Relaxed structures: Ru2PtNi

Hydrostatic pressure was applied to Ru2PtNi. The atoms and the lattice relaxed at each pressure.

Ru2PtNi (P2/m), at 3 GPa, relaxed in PBE (VASP):
{"group": "P2/m", "cell": {"a": 4.585, "b": 2.682, "c": 4.635, "beta": 108.94}, "sites": [["Ni", "1g", 0.5, 0, 0.5], ["Pt", "1f", 0, 0.5, 0.5], ["Ru", "1a", 0, 0, 0], ["Ru", "1e", 0.5, 0.5, 0]]}

Ru2PtNi (P2/m), at 6 GPa, relaxed in PBE (VASP):
{"group": "P2/m", "cell": {"a": 4.568, "b": 2.674, "c": 4.618, "beta": 108.93}, "sites": [["Ni", "1g", 0.5, 0, 0.5], ["Pt", "1f", 0, 0.5, 0.5], ["Ru", "1a", 0, 0, 0], ["Ru", "1e", 0.5, 0.5, 0]]}

Ru2PtNi (P2/m), at 12 GPa, relaxed in PBE (VASP):
{"group": "P2/m", "cell": {"a": 4.538, "b": 2.657, "c": 4.588, "beta": 108.91}, "sites": [["Ni", "1g", 0.5, 0, 0.5], ["Pt", "1f", 0, 0.5, 0.5], ["Ru", "1a", 0, 0, 0], ["Ru", "1e", 0.5, 0.5, 0]]}
